Relaxed structures: PbSnO3

One point defect at a time was put into PbSnO3: Sn vacancy; Pb vacancy. The perfect cell has 40 atoms. Its lattice was held, and the atoms relaxed.

A neutral Sn vacancy in PbSnO3 (Pm-3m), 40-atom cell, relaxed in PBEsol (GPAW):
{"group": "Pm-3m", "cell": {"a": 8.133}, "sites": [["O", "6e", 0, 0, 0.254], ["O", "6f", 0.2501, 0.5, 0.5], ["O", "12h", 0, 0.2508, 0.5], ["Pb", "8g", 0.2188, 0.2188, 0.2188], ["Sn", "1b", 0.5, 0.5, 0.5], ["Sn", "3c", 0, 0.5, 0.5], ["Sn", "3d", 0, 0, 0.5]]}

A neutral Pb vacancy in PbSnO3 (Pm-3m), 40-atom cell, relaxed in PBEsol (GPAW):
{"group": "Pm-3m", "cell": {"a": 8.133}, "sites": [["O", "12i", 0, 0.2636, 0.2636], ["O", "12j", 0.2527, 0.2527, 0.5], ["Pb", "1b", 0.5, 0.5, 0.5], ["Pb", "3c", 0, 0.5, 0.5], ["Pb", "3d", 0, 0, 0.5], ["Sn", "8g", 0.2481, 0.2481, 0.2481]]}
